Relaxed structures: Ge5Si

The amount of B in Ge5Si was varied, by putting it in place of one Si atom in cells of 54 and 30 atoms. In each cell the atoms and the lattice relaxed.

B substituting for Si in Ge5Si (Imm2), 11.1% B, relaxed in PBE (GPAW):
{"group": "Imm2", "cell": {"a": 12.018, "b": 12.064, "c": 17.064}, "sites": [["B", "2b", 0, 0.5, 0.0829], ["Ge", "2a", 0, 0, 0.331], ["Ge", "2a", 0, 0, 0.6636], ["Ge", "2a", 0, 0, 0.9981], ["Ge", "4c", 0.1493, 0.5, 0.1555], ["Ge", "4c", 0.1668, 0.5, 0.4976], ["Ge", "4c", 0.167, 0.5, 0.8316], ["Ge", "4d", 0, 0.1658, 0.7498], ["Ge", "4d", 0, 0.1665, 0.4165], ["Ge", "4d", 0, 0.171, 0.0818], ["Ge", "4d", 0, 0.3359, 0.3343], ["Ge", "4d", 0, 0.3361, 0.6683], ["Ge", "4d", 0, 0.3534, 0.0102], ["Ge", "8e", 0.1629, 0.3348, 0.9186], ["Ge", "8e", 0.1655, 0.3374, 0.2473], ["Ge", "8e", 0.1656, 0.1644, 0.1686], ["Ge", "8e", 0.1673, 0.1644, 0.8349], ["Ge", "8e", 0.1673, 0.3333, 0.5831], ["Ge", "8e", 0.1674, 0.163, 0.5014], ["Si", "2b", 0, 0.5, 0.4162], ["Si", "2b", 0, 0.5, 0.7503], ["Si", "4c", 0.1663, 0, 0.9164], ["Si", "4c", 0.1668, 0, 0.2499], ["Si", "4c", 0.1712, 0, 0.5842]]}

B substituting for Si in Ge5Si (Imm2), 20% B, relaxed in PBE (GPAW):
30
Lattice="-5.9878 5.9936 -2.8383 5.9878 5.9936 2.8383 7.9759 0 -5.6601" pbc="T T T"
Ge 1.997 5.994 -8.457
Si 4.01 5.994 -7.071
Ge 4.012 4 -5.696
Ge 4.012 7.987 -5.696
Ge 10.004 4.016 -4.303
Ge 10.004 7.971 -4.303
Ge 2.022 4.04 -4.21
Ge 5.97 4.038 -4.18
Ge 2.022 7.947 -4.21
Ge 5.97 7.949 -4.18
Ge 1.992 1.965 -2.849
Ge 5.997 1.952 -2.833
Ge -1.958 5.994 -2.798
Ge 9.919 5.994 -2.801
Ge 1.992 10.022 -2.849
Ge 5.997 10.035 -2.833
Ge 2.222 5.994 -2.647
Ge 5.765 5.994 -2.627
Ge -0.059 1.983 -1.45
Ge -0.059 10.004 -1.45
Ge 3.99 2.047 -1.39
Si 0.069 5.994 -1.439
B 3.986 5.994 -1.414
Si 7.901 5.994 -1.418
Si 11.944 5.994 -1.422
Ge 3.99 9.94 -1.39
Ge 3.99 4.244 -0.175
Ge 3.99 7.743 -0.175
Ge -0.03 4.033 -0.025
Ge -0.03 7.954 -0.025
